Relaxed structures: TiRu

Hydrostatic pressure was applied to TiRu. The atoms and the lattice relaxed at each pressure.

TiRu (Pm-3m), at 1.5 GPa, relaxed in PBE (Quantum ESPRESSO):
{"group": "Pm-3m", "cell": {"a": 3.074}, "sites": [["Ru", "1b", 0.5, 0.5, 0.5], ["Ti", "1a", 0, 0, 0]]}

TiRu (Pm-3m), at 1.5 GPa, relaxed in LDA (VASP):
{"group": "Pm-3m", "cell": {"a": 3.018}, "sites": [["Ru", "1b", 0.5, 0.5, 0.5], ["Ti", "1a", 0, 0, 0]]}

TiRu (Pm-3m), at 3 GPa, relaxed in PBE (Quantum ESPRESSO):
{"group": "Pm-3m", "cell": {"a": 3.066}, "sites": [["Ru", "1b", 0.5, 0.5, 0.5], ["Ti", "1a", 0, 0, 0]]}

TiRu (Pm-3m), at 3 GPa, relaxed in LDA (VASP):
{"group": "Pm-3m", "cell": {"a": 3.012}, "sites": [["Ru", "1b", 0.5, 0.5, 0.5], ["Ti", "1a", 0, 0, 0]]}

TiRu (Pm-3m), at 4.5 GPa, relaxed in PBE (Quantum ESPRESSO):
{"group": "Pm-3m", "cell": {"a": 3.06}, "sites": [["Ru", "1b", 0.5, 0.5, 0.5], ["Ti", "1a", 0, 0, 0]]}

TiRu (Pm-3m), at 4.5 GPa, relaxed in LDA (VASP):
{"group": "Pm-3m", "cell": {"a": 3.007}, "sites": [["Ru", "1b", 0.5, 0.5, 0.5], ["Ti", "1a", 0, 0, 0]]}

TiRu (Pm-3m), at 4.5 GPa, relaxed in r2SCAN (VASP):
{"group": "Pm-3m", "cell": {"a": 3.051}, "sites": [["Ru", "1b", 0.5, 0.5, 0.5], ["Ti", "1a", 0, 0, 0]]}
